Monoclinic Ni7Zn3 from first principles

This crystal was built from Ni7Cu3 (C2/m) by replacing Cu by Zn.

VASP relaxed the cell in PBEsol, with PBE PAW potentials (Ni, Zn), a 520 eV cutoff, Gaussian smearing of 0.1 eV. That geometry also served for r2SCAN (VASP). A copy was also relaxed with the machine-learned potential MACE-MPA-0 and BEEF-vdW (VASP).

Computing times, on virtual CPUs of a shared AMD EPYC server
Method | k-points | One run
PBEsol (VASP) | 9×9×6 | not given
BEEF-vdW (VASP) | 9×9×6 | not given
r2SCAN (VASP) | 9×9×6 | not given
MACE-MPA-0 | n/a | under 1 s on 1 CPU
PBEsol+DMFT (w2dynamics) | 10×8×10 | 25 min on 16 CPUs
One run is the wall time to compute the 10-atom cell from scratch, at fixed geometry with those k-points, plus any analysis of its bands, orbitals and charges, which differs between methods. DMFT's k-points and times are for primitive cells, which can have fewer atoms, and one run covers its bands and all the iterations of its loop.

BEEF-vdW is a GGA with nonlocal correlation for dispersion forces, fitted with surface chemistry in mind. The density of states is a broadened average over interpolated bands, and can be 20% or more from the value at the Fermi level itself. The spins were started parallel, and another order may lie lower.

The crystal is monoclinic (C2/m). Its primitive cell in extended XYZ format, in Å:
10
Lattice="6.3647 -1.7944 -0.1476 6.3647 1.7944 -0.1476 -1.0767 0 4.8541" pbc="T T T"
Ni 0 0 0
Ni 1.911 0 2.856
Ni 9.741 0 1.703
Ni 4.345 0 3.261
Ni 7.308 0 1.298
Ni 4.885 0 0.848
Ni 6.768 0 3.711
Zn -0.538 0 2.427
Zn 2.394 0 0.453
Zn 9.259 0 4.106

Property | PBEsol | MACE-MPA-0 | r2SCAN | BEEF-vdW
Formation energy (eV/atom) | −0.152 | −0.132 | n/a | −0.141
Spin moment per atom (μB) | 0.16 | n/a | 0.24 | 0.18
Volume per atom (Å³) | 11.03 | 11.59 | n/a | 11.79
Bulk modulus (GPa) | n/a | 162 | n/a | n/a
Density of states at E_F (states/eV per atom) | 0.97 | n/a | 0.68 | 0.94

It has no band gap in PBEsol, and the states at the Fermi level are mainly Ni d. Dynamical mean-field theory (PBEsol+DMFT in w2dynamics; U = 8.5 eV and J = 0.93 eV on Ni d) describes the paramagnet at 600 K. Such results depend on U and J. The paramagnet is a Fermi liquid. It has a mass enhancement of 1.9 and no large unscreened d moment.

A sample of this composition has been made, with a cell that fits Fm-3m (quoted by Pearson et al., 1957).

At 0 K, MACE-MPA-0 finds no imaginary vibration in a supercell of 80 atoms.